Tetragonal KLaAu4O8 from first principles

This crystal was modelled from RbLaAu4O8 (I-4; itself made from BaAu2O4 by substitution) by replacing Rb by K.

Method
The geometry is from PBEsol (VASP, 520 eV cutoff) under symmetry constraints. Single-point runs followed with the hybrid HSE06@PBE (GPAW). Values from the machine-learned potential MACE-MPA-0+D3(BJ) follow a separate relaxation.

Computing times, on virtual CPUs of a shared server
Method | k-points | One run
PBEsol (VASP) | 5×5×5 | not given
HSE06@PBE (GPAW) | 3×3×3 | 7.1 min on 4 CPUs
MACE-MPA-0+D3(BJ) | n/a | under 1 s on 1 CPU
One run is the wall time to compute the 14-atom cell from scratch, at fixed geometry with those k-points, plus any analysis of its bands, orbitals and charges, which differs between methods.

In PBEsol, the conduction edge lies off the points of symmetry and was only roughly located, which at times puts the electron mass 10% or more off.

Properties
Property | Method and value
Band gap (eV) | PBEsol gives 1.53, HSE06@PBE gives 3.23
Formation energy (eV/atom) | PBEsol gives −1.100, MACE-MPA-0+D3(BJ) gives −1.133
Volume per atom (Å³) | PBEsol gives 13.99, MACE-MPA-0+D3(BJ) gives 14.31
Bulk modulus (GPa) | MACE-MPA-0+D3(BJ) gives 90
Harmonic-mean electron mass (m_e) | PBEsol gives 1.340

In PBEsol the gap is indirect; the valence edge is mainly O p and Au d; the conduction edge is mainly Au d and O p. In Quantum ESPRESSO, PBEsol gives a harmonic-mean electron mass of 1.606 m_e. Local-orbital PBE+D3 in the program SIESTA disagrees on the harmonic-mean electron mass, giving 1.704 m_e.

Stability
At 0 K, MACE-MPA-0+D3(BJ) finds no imaginary vibration at the zone centre.

Structure
data_KLaAu4O8
_symmetry_space_group_name_H-M 'I-4'
_symmetry_Int_Tables_number 82
_cell_length_a 6.21
_cell_length_b 6.21
_cell_length_c 10.157
_cell_angle_alpha 90
_cell_angle_beta 90
_cell_angle_gamma 90
loop_
_atom_site_label
_atom_site_fract_x
_atom_site_fract_y
_atom_site_fract_z
O1 0.2274 0.171 0.2049
O2 0.1306 0.2857 0.4489
K1 0 0 0
La1 0 0.5 0.25
Au1 0.2489 0.0117 0.3754